Relaxed structures: SnSi7

One point defect at a time was put into SnSi7: Sn vacancy; Si-on-Sn antisite. The perfect cell has 64 atoms. Its lattice was held, and the atoms relaxed.

A neutral Sn vacancy in SnSi7 (P-43m), 64-atom cell, spin-polarized, relaxed in r2SCAN (VASP):
{"group": "P-43m", "cell": {"a": 11.156}, "sites": [["Si", "4e", 0.1169, 0.1169, 0.1169], ["Si", "4e", 0.3692, 0.3692, 0.6308], ["Si", "12i", 0.0007, 0.2451, 0.7549], ["Si", "12i", 0.1304, 0.3669, 0.3669], ["Si", "12i", 0.1308, 0.1308, 0.6313], ["Si", "12i", 0.2496, 0.2496, 0.4995], ["Sn", "1b", 0.5, 0.5, 0.5], ["Sn", "3c", 0, 0.5, 0.5], ["Sn", "3d", 0, 0, 0.5]]}

A neutral Sn vacancy in SnSi7 (P-43m), 64-atom cell, spin-polarized, relaxed in PBEsol (VASP):
{"group": "P-43m", "cell": {"a": 11.139}, "sites": [["Si", "4e", 0.1108, 0.1108, 0.1108], ["Si", "4e", 0.3691, 0.3691, 0.6309], ["Si", "12i", 0.0002, 0.2435, 0.7565], ["Si", "12i", 0.1302, 0.3662, 0.3662], ["Si", "12i", 0.1308, 0.1308, 0.6318], ["Si", "12i", 0.2495, 0.2495, 0.4994], ["Sn", "1b", 0.5, 0.5, 0.5], ["Sn", "3c", 0, 0.5, 0.5], ["Sn", "3d", 0, 0, 0.5]]}

A neutral Si-on-Sn antisite in SnSi7 (P-43m), 64-atom cell, relaxed in r2SCAN (VASP):
{"group": "P-43m", "cell": {"a": 11.156}, "sites": [["Si", "1a", 0, 0, 0], ["Si", "4e", 0.1223, 0.1223, 0.1223], ["Si", "4e", 0.3692, 0.3692, 0.6308], ["Si", "12i", 0.0005, 0.2475, 0.7525], ["Si", "12i", 0.1306, 0.3678, 0.3678], ["Si", "12i", 0.1309, 0.1309, 0.6309], ["Si", "12i", 0.2499, 0.2499, 0.4997], ["Sn", "1b", 0.5, 0.5, 0.5], ["Sn", "3c", 0, 0.5, 0.5], ["Sn", "3d", 0, 0, 0.5]]}

A neutral Si-on-Sn antisite in SnSi7 (P-43m), 64-atom cell, relaxed in PBEsol (VASP):
{"group": "P-43m", "cell": {"a": 11.139}, "sites": [["Si", "1a", 0, 0, 0], ["Si", "4e", 0.1223, 0.1223, 0.1223], ["Si", "4e", 0.3691, 0.3691, 0.6309], ["Si", "12i", 0.0004, 0.2475, 0.7525], ["Si", "12i", 0.1306, 0.3677, 0.3677], ["Si", "12i", 0.131, 0.131, 0.631], ["Si", "12i", 0.2499, 0.2499, 0.4998], ["Sn", "1b", 0.5, 0.5, 0.5], ["Sn", "3c", 0, 0.5, 0.5], ["Sn", "3d", 0, 0, 0.5]]}
